Relaxed structures: MgCuP

In MgCuP, every Cu atom was replaced by Li or Ag. Each began in the structure of MgCuP, and the atoms and the lattice relaxed within its symmetry.

MgCuP (P4/nmm), relaxed in PBEsol (our DFT code):
{"group": "P4/nmm", "origin": 2, "cell": {"a": 3.813, "c": 6.102}, "sites": [["Cu", "2a", 0.25, 0.75, 0], ["Mg", "2c", 0.25, 0.25, 0.667], ["P", "2c", 0.25, 0.25, 0.2452]]}

MgCuP (P4/nmm), relaxed in LDA (Quantum ESPRESSO):
{"group": "P4/nmm", "origin": 2, "cell": {"a": 3.776, "c": 6.019}, "sites": [["Cu", "2a", 0.25, 0.75, 0], ["Mg", "2c", 0.25, 0.25, 0.6681], ["P", "2c", 0.25, 0.25, 0.2459]]}

MgCuP (P4/nmm), relaxed in BEEF-vdW (VASP):
{"group": "P4/nmm", "origin": 2, "cell": {"a": 3.854, "c": 6.207}, "sites": [["Cu", "2a", 0.25, 0.75, 0], ["Mg", "2c", 0.25, 0.25, 0.6679], ["P", "2c", 0.25, 0.25, 0.2517]]}

MgCuP (P4/nmm), relaxed in MS2 (VASP):
{"group": "P4/nmm", "origin": 2, "cell": {"a": 3.785, "c": 6.157}, "sites": [["Cu", "2a", 0.25, 0.75, 0], ["Mg", "2c", 0.25, 0.25, 0.6684], ["P", "2c", 0.25, 0.25, 0.2499]]}

MgCuP (P4/nmm), relaxed in HSE12 (our DFT code):
{"group": "P4/nmm", "origin": 2, "cell": {"a": 3.833, "c": 6.173}, "sites": [["Cu", "2a", 0.25, 0.75, 0], ["Mg", "2c", 0.25, 0.25, 0.6657], ["P", "2c", 0.25, 0.25, 0.2496]]}

MgLiP (P4/nmm), relaxed in r2SCAN (our DFT code):
{"group": "P4/nmm", "origin": 2, "cell": {"a": 3.82, "c": 6.529}, "sites": [["Li", "2a", 0.25, 0.75, 0], ["Mg", "2c", 0.25, 0.25, 0.6464], ["P", "2c", 0.25, 0.25, 0.2523]]}

MgLiP (P4/nmm), relaxed in LDA (Quantum ESPRESSO):
{"group": "P4/nmm", "origin": 2, "cell": {"a": 3.764, "c": 6.402}, "sites": [["Li", "2a", 0.25, 0.75, 0], ["Mg", "2c", 0.25, 0.25, 0.649], ["P", "2c", 0.25, 0.25, 0.2507]]}

MgLiP (P4/nmm), relaxed in BEEF-vdW (VASP):
{"group": "P4/nmm", "origin": 2, "cell": {"a": 3.827, "c": 6.512}, "sites": [["Li", "2a", 0.25, 0.75, 0], ["Mg", "2c", 0.25, 0.25, 0.6476], ["P", "2c", 0.25, 0.25, 0.2508]]}

MgLiP (P4/nmm), relaxed in HSE06 (our DFT code):
{"group": "P4/nmm", "origin": 2, "cell": {"a": 3.812, "c": 6.509}, "sites": [["Li", "2a", 0.25, 0.75, 0], ["Mg", "2c", 0.25, 0.25, 0.6469], ["P", "2c", 0.25, 0.25, 0.2516]]}

MgLiP (P4/nmm), relaxed in HSE12 (our DFT code):
{"group": "P4/nmm", "origin": 2, "cell": {"a": 3.809, "c": 6.504}, "sites": [["Li", "2a", 0.25, 0.75, 0], ["Mg", "2c", 0.25, 0.25, 0.6468], ["P", "2c", 0.25, 0.25, 0.2517]]}

MgAgP (P4/nmm), relaxed in PBEsol (our DFT code):
{"group": "P4/nmm", "origin": 2, "cell": {"a": 3.959, "c": 6.62}, "sites": [["Ag", "2a", 0.25, 0.75, 0], ["Mg", "2c", 0.25, 0.25, 0.66], ["P", "2c", 0.25, 0.25, 0.2737]]}

MgAgP (P4/nmm), relaxed in LDA (Quantum ESPRESSO):
{"group": "P4/nmm", "origin": 2, "cell": {"a": 3.926, "c": 6.533}, "sites": [["Ag", "2a", 0.25, 0.75, 0], ["Mg", "2c", 0.25, 0.25, 0.6617], ["P", "2c", 0.25, 0.25, 0.2745]]}

MgAgP (P4/nmm), relaxed in BEEF-vdW (VASP):
{"group": "P4/nmm", "origin": 2, "cell": {"a": 3.998, "c": 6.82}, "sites": [["Ag", "2a", 0.25, 0.75, 0], ["Mg", "2c", 0.25, 0.25, 0.6585], ["P", "2c", 0.25, 0.25, 0.2807]]}

MgAgP (P4/nmm), relaxed in MS2 (VASP):
{"group": "P4/nmm", "origin": 2, "cell": {"a": 3.933, "c": 6.728}, "sites": [["Ag", "2a", 0.25, 0.75, 0], ["Mg", "2c", 0.25, 0.25, 0.66], ["P", "2c", 0.25, 0.25, 0.2786]]}

MgAgP (P4/nmm), relaxed in HSE06 (our DFT code):
{"group": "P4/nmm", "origin": 2, "cell": {"a": 3.973, "c": 6.728}, "sites": [["Ag", "2a", 0.25, 0.75, 0], ["Mg", "2c", 0.25, 0.25, 0.6554], ["P", "2c", 0.25, 0.25, 0.2754]]}

MgAgP (P4/nmm), relaxed in HSE12 (our DFT code):
{"group": "P4/nmm", "origin": 2, "cell": {"a": 3.967, "c": 6.731}, "sites": [["Ag", "2a", 0.25, 0.75, 0], ["Mg", "2c", 0.25, 0.25, 0.6548], ["P", "2c", 0.25, 0.25, 0.2755]]}
